Relaxed structures: TiTaCo2Al4

Biaxial strain was applied to TiTaCo2Al4 in the (010) plane. Positive strain is tensile. Indices refer to the conventional cell of the ordered crystal (Pmm2). The atoms and the rest of the lattice relaxed, so that the only stress is the imposed one.

TiTaCo2Al4 (Pmm2), -0.75% biaxial strain in the (010) plane, relaxed in r2SCAN (VASP):
{"group": "Pmm2", "cell": {"a": 2.866, "b": 4.342, "c": 8.901}, "sites": [["Al", "1b", 0, 0.5, 0.2267], ["Al", "1c", 0.5, 0, 0.2974], ["Al", "1c", 0.5, 0, 0.7445], ["Al", "1d", 0.5, 0.5, 0.9479], ["Co", "1a", 0, 0, 0.5246], ["Co", "1b", 0, 0.5, 0.7308], ["Ta", "1a", 0, 0, 0.018], ["Ti", "1d", 0.5, 0.5, 0.5101]]}

TiTaCo2Al4 (Pmm2), -0.75% biaxial strain in the (010) plane, relaxed in PBEsol (VASP):
{"group": "Pmm2", "cell": {"a": 2.865, "b": 4.339, "c": 8.866}, "sites": [["Al", "1b", 0, 0.5, 0.2276], ["Al", "1c", 0.5, 0, 0.2977], ["Al", "1c", 0.5, 0, 0.7441], ["Al", "1d", 0.5, 0.5, 0.9477], ["Co", "1a", 0, 0, 0.5242], ["Co", "1b", 0, 0.5, 0.7287], ["Ta", "1a", 0, 0, 0.0184], ["Ti", "1d", 0.5, 0.5, 0.5116]]}

TiTaCo2Al4 (Pmm2), +0.75% biaxial strain in the (010) plane, relaxed in r2SCAN (VASP):
{"group": "Pmm2", "cell": {"a": 2.909, "b": 4.296, "c": 9.035}, "sites": [["Al", "1b", 0, 0.5, 0.2266], ["Al", "1c", 0.5, 0, 0.298], ["Al", "1c", 0.5, 0, 0.7443], ["Al", "1d", 0.5, 0.5, 0.9456], ["Co", "1a", 0, 0, 0.5253], ["Co", "1b", 0, 0.5, 0.7306], ["Ta", "1a", 0, 0, 0.0188], ["Ti", "1d", 0.5, 0.5, 0.5107]]}

TiTaCo2Al4 (Pmm2), +0.75% biaxial strain in the (010) plane, relaxed in PBEsol (VASP):
{"group": "Pmm2", "cell": {"a": 2.908, "b": 4.29, "c": 9.0}, "sites": [["Al", "1b", 0, 0.5, 0.2274], ["Al", "1c", 0.5, 0, 0.2985], ["Al", "1c", 0.5, 0, 0.7439], ["Al", "1d", 0.5, 0.5, 0.9452], ["Co", "1a", 0, 0, 0.5249], ["Co", "1b", 0, 0.5, 0.7284], ["Ta", "1a", 0, 0, 0.0193], ["Ti", "1d", 0.5, 0.5, 0.5123]]}

TiTaCo2Al4 (Pmm2), +1.5% biaxial strain in the (010) plane, relaxed in r2SCAN (VASP):
{"group": "Pmm2", "cell": {"a": 2.931, "b": 4.269, "c": 9.103}, "sites": [["Al", "1b", 0, 0.5, 0.227], ["Al", "1c", 0.5, 0, 0.2983], ["Al", "1c", 0.5, 0, 0.7441], ["Al", "1d", 0.5, 0.5, 0.9442], ["Co", "1a", 0, 0, 0.5256], ["Co", "1b", 0, 0.5, 0.7305], ["Ta", "1a", 0, 0, 0.0194], ["Ti", "1d", 0.5, 0.5, 0.511]]}

TiTaCo2Al4 (Pmm2), +1.5% biaxial strain in the (010) plane, relaxed in PBEsol (VASP):
{"group": "Pmm2", "cell": {"a": 2.93, "b": 4.262, "c": 9.067}, "sites": [["Al", "1b", 0, 0.5, 0.2276], ["Al", "1c", 0.5, 0, 0.299], ["Al", "1c", 0.5, 0, 0.7437], ["Al", "1d", 0.5, 0.5, 0.9437], ["Co", "1a", 0, 0, 0.5252], ["Co", "1b", 0, 0.5, 0.7282], ["Ta", "1a", 0, 0, 0.02], ["Ti", "1d", 0.5, 0.5, 0.5126]]}

TiTaCo2Al4 (Pmm2), +1.5% biaxial strain in the (010) plane, other dimensions held, relaxed in r2SCAN (VASP):
{"group": "Pmm2", "cell": {"a": 2.931, "b": 4.32, "c": 9.103}, "sites": [["Al", "1b", 0, 0.5, 0.2265], ["Al", "1c", 0.5, 0, 0.2983], ["Al", "1c", 0.5, 0, 0.744], ["Al", "1d", 0.5, 0.5, 0.9451], ["Co", "1a", 0, 0, 0.5257], ["Co", "1b", 0, 0.5, 0.7303], ["Ta", "1a", 0, 0, 0.0188], ["Ti", "1d", 0.5, 0.5, 0.5113]]}

TiTaCo2Al4 (Pmm2), +1.5% biaxial strain in the (010) plane, other dimensions held, relaxed in PBEsol (VASP):
{"group": "Pmm2", "cell": {"a": 2.93, "b": 4.316, "c": 9.067}, "sites": [["Al", "1b", 0, 0.5, 0.2271], ["Al", "1c", 0.5, 0, 0.299], ["Al", "1c", 0.5, 0, 0.7436], ["Al", "1d", 0.5, 0.5, 0.9446], ["Co", "1a", 0, 0, 0.5253], ["Co", "1b", 0, 0.5, 0.728], ["Ta", "1a", 0, 0, 0.0193], ["Ti", "1d", 0.5, 0.5, 0.513]]}
